Relaxed structures: PtIn2

In PtIn2, every In atom was replaced by Al, Ga, Cd or Sn. Each began in the structure of PtIn2, and the atoms and the lattice relaxed within its symmetry.

PtIn2 (Fm-3m), relaxed in PBE (GPAW):
{"group": "Fm-3m", "cell": {"a": 6.459}, "sites": [["In", "8c", 0.25, 0.25, 0.25], ["Pt", "4a", 0, 0, 0]]}

PtCd2 (Fm-3m), relaxed in PBE (GPAW):
{"group": "Fm-3m", "cell": {"a": 6.439}, "sites": [["Cd", "8c", 0.25, 0.25, 0.25], ["Pt", "4a", 0, 0, 0]]}

PtAl2 (Fm-3m), held on the lattice of PtIn2, relaxed in PBE (GPAW):
{"group": "Fm-3m", "cell": {"a": 6.459}, "sites": [["Al", "8c", 0.25, 0.25, 0.25], ["Pt", "4a", 0, 0, 0]]}
